Computed properties of NiSn2P3 (Cm)

NiSn2P3 was built from NiSi2P3 (Imm2) by rearranging the Si and Ni atoms into a pattern of space group Cm, then replacing Si by Sn.

How was it computed?
VASP relaxed the cell in r2SCAN, with PBE PAW potentials (P, Ni, Sn_d), a 500 eV cutoff, Gaussian smearing of 0.1 eV. A copy was also relaxed with PBEsol (VASP) and the machine-learned potential PET-OMat-S.

Computing times, on virtual CPUs of a shared Intel Xeon server
Method | k-points | One run
r2SCAN (VASP) | 6×5×6 | not given
PBEsol (VASP) | 6×5×6 | not given
OFR2 (VASP) | 6×5×6 | not given
SCAN (VASP) | 6×5×6 | not given
PET-OMat-S | n/a | under 1 s on 1 CPU
PBEsol+DMFT (w2dynamics) | 6×6×6 | 14 min on 8 CPUs
One run is the wall time to compute the 12-atom cell from scratch, at fixed geometry with those k-points, plus any analysis of its bands, orbitals and charges, which differs between methods. DMFT's k-points and times are for primitive cells, which can have fewer atoms, and one run covers its bands and all the iterations of its loop.

The properties listed below are for a state with no moment on Ni. The formation energy's elemental references include orthorhombic P. Optical values are for the mean permittivity over polarisations, from direct transitions, broadened by 0.1 eV or more, and lack excitons, local fields and phonons. They have a k-mesh of their own (8×8×8), which can leave them a few per cent off. Free electrons have Gaussian fillings of 0.2 eV here, and an assumed damping of 0.1 eV. In tests on known metals, the reflectance of orange or red light was typically 5 points off, but up to 30 in coloured ones such as copper and gold.

What does the calculation predict?
Property | Method and value
Formation energy (eV/atom) | r2SCAN gives −0.126, PBEsol gives −0.122, PET-OMat-S gives −0.101
Volume per atom (Å³) | r2SCAN gives 21.73, PBEsol gives 21.47, PET-OMat-S gives 22.37
Reflectance at 589 nm (%) | r2SCAN gives 41.6, PBEsol gives 45.7
Refractive index at 589 nm | r2SCAN gives 3.46, PBEsol gives 3.59

It has no band gap in r2SCAN, and the states at the Fermi level are mainly Ni d and P p. Dynamical mean-field theory (PBEsol+DMFT in w2dynamics; U = 8.5 eV and J = 0.93 eV on Ni d; a static U of 2 eV on P p) describes the paramagnet at 600 K. Such results depend on U and J, and some true Mott insulators stay metals. The paramagnet is a Fermi liquid. It has a mass enhancement of 1.2 and no large unscreened d moment.

What is known of its stability?
At 0 K, PET-OMat-S finds no imaginary vibration at the zone centre.

Where are the atoms?
data_NiSn2P3
_symmetry_space_group_name_H-M 'Cm'
_symmetry_Int_Tables_number 8
_cell_length_a 6.779
_cell_length_b 11.728
_cell_length_c 6.936
_cell_angle_alpha 90
_cell_angle_beta 108.98
_cell_angle_gamma 90
loop_
_atom_site_label
_atom_site_fract_x
_atom_site_fract_y
_atom_site_fract_z
Sn1 0.6685 0 0.0327
Sn2 0.1411 0 0.4851
Sn3 0.1616 0.3249 0.4852
Ni1 0.1618 0.1665 0.0123
P1 0.0003 0.3103 0.0989
P2 0.053 0.1668 0.6808
P3 0.0694 0 0.1007
P4 0.5383 0 0.637